Ga3SbSe2Te4 (Pm)

This crystal was built from Sb2SeTe2 (R-3m) by replacing 75% of the Sb by Bi in an ordered pattern, then replacing Bi by Ga.

Method
We optimised the atoms and lattice with plane-wave r2SCAN+D3(BJ) in VASP, keeping the symmetry. For comparison we relaxed it with rev-vdW-DF2 (VASP).

Computing times, on virtual CPUs of a shared Intel Xeon server
Method | k-points | One run
r2SCAN+D3(BJ) (VASP) | 7×4×3 | not given
rev-vdW-DF2 (VASP) | 7×4×3 | not given
rSCAN (GPAW) | 7×4×3 | 8.2 min on 2 CPUs
Hartree-Fock (VASP) | 4×2×2 | not given
One run is the wall time to compute the 10-atom cell from scratch, at fixed geometry with those k-points, plus any analysis of its bands, orbitals and charges, which differs between methods.

A machine-learned potential finds that this structure, once disturbed, distorts and gains at least 26 meV per atom. Spin-orbit coupling is left out of the properties listed below, though the crystal holds Sb and Te. Optical values are for the mean permittivity over polarisations, from direct transitions, broadened by 0.1 eV or more, and lack excitons, local fields and phonons. They have a k-mesh of their own (10×6×4), which can leave them a few per cent off. The onset of absorption is not the band gap. In tests on known crystals, it was typically 23% too low in PBEsol and 8% too low in r2SCAN.

Structure
data_Ga3SbSe2Te4
_symmetry_space_group_name_H-M 'Pm'
_symmetry_Int_Tables_number 6
_cell_length_a 7.026
_cell_length_b 4.007
_cell_length_c 10.497
_cell_angle_alpha 90
_cell_angle_beta 107.27
_cell_angle_gamma 90
loop_
_atom_site_label
_atom_site_fract_x
_atom_site_fract_y
_atom_site_fract_z
Se1 0.0018 0 0.0367
Se2 0.4081 0.5 0.9882
Ga1 0.3699 0 0.1816
Ga2 0.9354 0.5 0.1918
Sb1 0.6107 0 0.8485
Ga3 0.1371 0.5 0.7833
Te1 0.7436 0.5 0.6891
Te2 0.2187 0 0.641
Te3 0.3099 0.5 0.34
Te4 0.7648 0 0.2998

Stability
At 0 K, the machine-learned potential MACE-MPA-0+D3(BJ) finds it unstable, with imaginary vibration at the zone centre (down to 60i cm⁻¹).

Properties
Property | r2SCAN+D3(BJ) | rev-vdW-DF2
Band gap (eV) | 0.55 | 0.32
Formation energy (eV/atom) | −0.290 | −0.227
Volume per atom (Å³) | 28.22 | 28.21
Onset of strong absorption (10 per μm), in eV | 1.16 | 0.90

In r2SCAN+D3(BJ) the gap is indirect; the valence edge is mainly Te p and Se p. Hartree-Fock typically makes a semiconductor's gap 5.9 eV too wide. Hartree-Fock in the program VASP disagrees on the band gap, giving 5.40 eV. The machine-learned potential MACE-MPA-0+D3(BJ) disagrees on the volume per atom, giving 26.19 Å³. BEEF-vdW in the program VASP has no result, as it relaxes the crystal to another structure. r2SCAN+rVV10 in the program VASP has no result, as its relaxation didn't settle in 14 steps.